Relaxed structures: TiMn2

In TiMn2, every Mn atom was replaced by Fe or Zn. Each began in the structure of TiMn2, and the atoms and the lattice relaxed within its symmetry.

TiMn2 (P63/mmc), spin-polarized, relaxed in r2SCAN (VASP) (doubtful):
{"group": "P6_3/mmc", "cell": {"a": 4.74, "c": 7.956}, "sites": [["Mn", "2a", 0, 0, 0], ["Mn", "6h", 0.1712, 0.3423, 0.75], ["Ti", "4f", "1/3", "2/3", 0.0656]]}

TiFe2 (P63/mmc), spin-polarized, relaxed in r2SCAN (VASP) (doubtful):
{"group": "P6_3/mmc", "cell": {"a": 4.841, "c": 7.846}, "sites": [["Fe", "2a", 0, 0, 0], ["Fe", "6h", 0.1689, 0.3378, 0.75], ["Ti", "4f", "1/3", "2/3", 0.0604]]}

TiZn2 (P63/mmc), held on the lattice of TiMn2, spin-polarized, relaxed in PBE (VASP):
{"group": "P6_3/mmc", "cell": {"a": 4.729, "c": 7.808}, "sites": [["Ti", "4f", "1/3", "2/3", 0.0655], ["Zn", "2a", 0, 0, 0], ["Zn", "6h", 0.1711, 0.3422, 0.75]]}

TiZn2 (P63/mmc), held on the lattice of TiMn2, spin-polarized, relaxed in r2SCAN (VASP):
{"group": "P6_3/mmc", "cell": {"a": 4.742, "c": 7.954}, "sites": [["Ti", "4f", "1/3", "2/3", 0.0639], ["Zn", "2a", 0, 0, 0], ["Zn", "6h", 0.1706, 0.3411, 0.75]]}
